Relaxed structures: HfTi3O8

In HfTi3O8, one O atom in 16 (site 5 of 8) was replaced by N, F or P. All runs used one cell of 24 atoms, in which the atoms and the lattice relaxed.

N substituting for O (site 5 of 8) in HfTi3O8 (Pm), 1 in 16, spin-polarized, relaxed in PBEsol (VASP):
24
Lattice="-6.0696 -3.8115 0.0405 6.0696 -3.8115 -0.0405 -0.0614 3.8115 9.0856" pbc="T T T"
O -2.947 -3.809 0.839
O 3.122 -3.814 0.798
Ti 3.015 -1.906 1.221
Ti -3.057 -1.906 1.252
O 1.484 -5.717 2.124
O 1.517 -1.906 2.179
O -1.499 -5.717 2.255
O -1.549 -1.906 2.328
Ti -0.003 -5.717 3.198
Ti -0.016 -1.906 3.223
O 0.22 -3.825 3.694
O 0.22 0.013 3.694
O 5.62 -1.906 5.097
N -0.375 -1.906 5.214
Hf -0.061 -3.855 5.79
Hf -0.061 0.043 5.79
O 1.615 0.022 6.73
O -4.454 -0.022 6.77
O -1.527 0.014 7.097
O 4.543 -0.014 7.057
Ti 2.991 0.002 7.919
Ti -3.079 -0.002 7.96
O -3.227 -1.906 8.403
O 2.838 -1.906 8.356

F substituting for O (site 5 of 8) in HfTi3O8 (Pm), 1 in 16, spin-polarized, relaxed in PBEsol (VASP):
24
Lattice="-6.0431 -3.8231 0.0703 6.0431 -3.8231 -0.0703 -0.1068 3.8231 9.1867" pbc="T T T"
O -3.038 -3.824 0.828
O 3.005 -3.823 0.758
Ti -3.083 -1.912 1.244
Ti 3.04 -1.912 1.15
O 1.446 -1.912 2.05
O -1.482 -1.912 2.139
O -1.491 -5.735 2.284
O 1.485 -5.735 2.261
Ti 0.008 -1.912 3.088
Ti -0.002 -5.735 3.27
O 0.072 -3.7 3.838
O 0.072 -0.123 3.838
O -0.22 1.912 5.274
F -0.611 -1.912 5.476
Hf -0.086 -3.875 5.893
Hf -0.086 0.052 5.893
O 1.581 -0.032 6.8
O -4.462 0.032 6.87
O 4.525 -0.087 7.127
O -1.519 0.087 7.198
Ti 2.962 -0.014 8.009
Ti -3.081 0.014 8.079
O 2.794 -1.912 8.42
O -3.111 -1.912 8.455

P substituting for O (site 5 of 8) in HfTi3O8 (Pm), 1 in 16, spin-polarized, relaxed in PBEsol (VASP):
24
Lattice="-5.8366 -3.7226 0.1632 5.8366 -3.7226 -0.1632 -0.2449 3.7226 9.4448" pbc="T T T"
O 3.135 -3.72 0.724
O -2.701 -3.725 0.888
Ti 3.062 -1.861 1.153
Ti -2.83 -1.861 1.351
O -1.179 -1.861 2.177
O -1.197 -5.584 2.311
O 1.661 -1.861 2.257
O -4.188 -1.861 2.525
Ti 0.173 -1.861 3.297
Ti 0.162 -5.584 3.414
O 0.331 -3.658 3.989
O 0.331 -0.065 3.989
O 5.186 -1.861 5.115
P -1.884 -1.861 5.181
Hf -0.369 -3.756 5.994
Hf -0.369 0.034 5.994
O 1.294 -3.591 6.949
O 1.294 -0.132 6.949
O 4.198 -0.147 7.35
O -1.638 0.147 7.514
Ti 2.636 -0.027 8.173
Ti -3.2 0.027 8.336
O 2.353 -1.861 8.74
O -3.362 -1.861 8.806
